Trigonal Al7Bi3As2Sb2 from first principles

Al7Bi3As2Sb2 was derived from B7P3As2Sb2 (R3m; itself made from BP by substitution) by replacing P by Bi, then replacing B by Al.

The geometry is from r2SCAN (VASP, 520 eV cutoff) under symmetry constraints. Values from PBEsol (VASP) and the machine-learned potential PET-MAD-S 1.6 follow a separate relaxation.

Computing times, on virtual CPUs of a shared Intel Xeon server
Method | k-points | One run
r2SCAN (VASP) | 8×8×8 | 5.3 min on 12 CPUs
PBEsol (VASP) | 8×8×8 | 2.9 min on 12 CPUs
MS-PBEl (VASP) | 8×8×8 | 7.3 min on 6 CPUs
PET-MAD-S 1.6 | n/a | under 1 s on 1 CPU
One run is the wall time to compute the 14-atom cell from scratch, at fixed geometry with those k-points, plus any analysis of its bands, orbitals and charges, which differs between methods.

Spin-orbit coupling is left out of the properties listed below, though the crystal holds Bi and Sb.

data_Al7Bi3As2Sb2
_symmetry_space_group_name_H-M 'R3m'
_symmetry_Int_Tables_number 160
_cell_length_a 4.321
_cell_length_b 4.321
_cell_length_c 74.253
_cell_angle_alpha 90
_cell_angle_beta 90
_cell_angle_gamma 120
loop_
_atom_site_label
_atom_site_fract_x
_atom_site_fract_y
_atom_site_fract_z
Al1 0 0 0.0004
Al2 0 0 0.7174
Al3 0 0 0.4268
Al4 0 0 0.1418
Al5 0 0 0.8568
Al6 0 0 0.5739
Al7 0 0 0.2833
Bi1 0 0 0.0372
Bi2 0 0 0.8937
Bi3 0 0 0.3202
As1 0 0 0.7507
As2 0 0 0.6072
Sb1 0 0 0.4628
Sb2 0 0 0.1778

Band gap (eV): r2SCAN gives 0.18, PBEsol gives 0.00
Formation energy (eV/atom): r2SCAN gives −0.202, PBEsol gives −0.065, PET-MAD-S 1.6 gives −0.200
Volume per atom (Å³): r2SCAN gives 28.59, PBEsol gives 28.47, PET-MAD-S 1.6 gives 28.72
Bulk modulus (GPa): PET-MAD-S 1.6 gives 52

The r2SCAN gap is so narrow that the bands may be crossed or inverted.

At 0 K, PET-MAD-S 1.6 finds no imaginary vibration in a supercell of 56 atoms.